EuNi5AsP2 (Cmcm)

The starting structure is that of EuNi5P3 (Cmcm), with the P on one of its sites replaced by As.

Method
VASP relaxed the atoms and the lattice in PBE+U, with PBE PAW potentials (P, Ni_pv, As, Eu), a 520 eV cutoff, Gaussian smearing of 0.1 eV, U = 6 eV on Eu f and 8×8×2 k-points along the computed cell's own vectors. The spins are collinear and spin–orbit coupling is left out, so no moment has an orbital part. An atom's moment is the part within a sphere round it, so the atoms' moments needn't add up to the cell's. In a test, a search of spin orders like the one below ended with antiparallel spins for three in four known antiferromagnets, and with parallel ones for seven in eight ferromagnets.

Computing times, on virtual CPUs of a shared Intel Xeon server
Method | k-points | Work | Runs | Total CPU time
PBE+U (VASP) | 8×8×2 | 1 cell of 18 atoms, relaxed | 6 | 35 h
A total includes any relaxation, mostly from another method's geometry, and further runs for band edges, spin states, other properties or references, whose cells and meshes can differ.

The PBE+U formation energy is against the pure elements, each relaxed by the same method, and has no fitted corrections. In a test on known compounds, such values lay typically 0.05 eV per atom from measured enthalpies, and over 0.18 in one case of ten. It doesn't show whether the crystal is stable against other compounds.

Results
Net spin moment of the 18-atom cell: PBE+U gives 14.04 μB
Formation energy: PBE+U gives −0.683 eV/atom
Volume: PBE+U gives 14.04 Å³ per atom

In PBE+U the state given has parallel spins, and no gap or one of under 0.1 eV. Its spins started with sizes of 1.5 μB on Ni and 7 μB on Eu. The crystal was first relaxed from a start with the spin of Eu opposed to those of the 3d metals, and two other patterns of signs were then tried at that geometry. The first state is the one given. The nearest other had antiparallel spins that cancel, and lay within 1 meV per atom of Eu of it, above or below. So small a difference leaves the true order open. The relaxation kept the symmetry of the atoms and their starting spins. Any distortions of under 0.02 Å were then averaged out.

Structure
The crystal is orthorhombic (Cmcm). Its 18-atom cell in fractional coordinates:
a, b, c = 6.202, 6.202, 11.628 Å; α, β, γ = 90°, 90°, 145.6°
P 0.381 0.619 0.4628
P 0.381 0.619 0.0372
P 0.619 0.381 0.9628
P 0.619 0.381 0.5372
Ni 0.4557 0.5443 0.642
Ni 0.4557 0.5443 0.858
Ni 0.1984 0.8016 0.4406
Ni 0.5443 0.4557 0.358
Ni 0.8016 0.1984 0.9406
Ni 0.5443 0.4557 0.142
Ni 0.1984 0.8016 0.0594
Ni 0 0 0.5
Ni 0 0 0
Ni 0.8016 0.1984 0.5594
As 0.1173 0.8827 0.25
As 0.8827 0.1173 0.75
Eu 0.1614 0.8386 0.75
Eu 0.8386 0.1614 0.25

Spin moments in μB, in the same order of atoms:
PBE+U: −0.01 −0.01 −0.01 −0.01 −0.01 −0.01 0.00 −0.01 0.00 −0.01 0.00 0.02 0.02 0.00 −0.01 −0.01 6.70 6.70